Crystal record: CdBe4SSe4 (I-4m2)

This crystal was modelled from CdHg4SSe4 (I-4m2; itself made from CdHg4Se5 by substitution) by replacing Hg by Mg, then replacing Mg by Be.

Our DFT code relaxed the cell in r2SCAN, with our DFT code's soft PAW datasets, plane waves to 500 eV, Gaussian smearing of 0.02 eV. That geometry also served for G0W0@HSE06 (VASP). A copy was also relaxed with PBEsol (our DFT code).

Computing times, on virtual CPUs of a shared Intel Xeon server
Method | k-points | One run
r2SCAN (our DFT code) | 7×7×7 | 2.2 min on 2 CPUs
PBEsol (our DFT code) | 7×7×7 | 2.3 min on 1 CPU
HSE06 (our DFT code) | 4×4×4 | 2.1 min on 2 CPUs
G0W0@HSE06 (VASP) | 3×3×3 | not given
evGW@r2SCAN (VASP) | 3×3×3 | not given
One run is the wall time to compute the 10-atom cell from scratch, at fixed geometry with those k-points, plus any analysis of its bands, orbitals and charges, which differs between methods.

The G0W0@HSE06 gap is rough, as its basis and k-mesh aren't fully converged. The formation energy's elemental references include the S8 molecule.

The crystal is tetragonal (I-4m2). Its primitive cell in POSCAR format:
CdBe4SSe4
1.0
0 -3.6991 0
-3.6991 0 0
1.8496 -1.8496 -13.5725
S Se Cd Be
1 4 1 4
Direct
0.25 0.25 0.5
0.6608 0.8392 0.6785
0.0676 0.4324 0.8648
0.4324 0.0676 0.1352
0.8392 0.6608 0.3215
0.5 0.5 0
0.8865 0.1135 0.2271
0.2921 0.7079 0.4158
0.7079 0.2921 0.5842
0.1135 0.8865 0.7729

Property | r2SCAN | G0W0@HSE06 | PBEsol
Band gap (eV) | 2.81 | 3.77 | 2.15
Formation energy (eV/atom) | −0.901 | n/a | −0.760
Volume per atom (Å³) | 18.57 | n/a | 18.18
Mean static permittivity | 8.6 | n/a | 8.9
Bulk modulus (GPa) | n/a | n/a | 76
Harmonic-mean electron mass (m_e) | 0.464 | n/a | 0.469

In r2SCAN the gap is nearly direct; the valence edge is mainly Se p; the conduction edge is mainly Be p. evGW@r2SCAN tends to overestimate gaps. The self-consistent evGW@r2SCAN in the program VASP gives a band gap of 3.72 eV.

At 0 K, r2SCAN finds no imaginary vibration at the zone centre.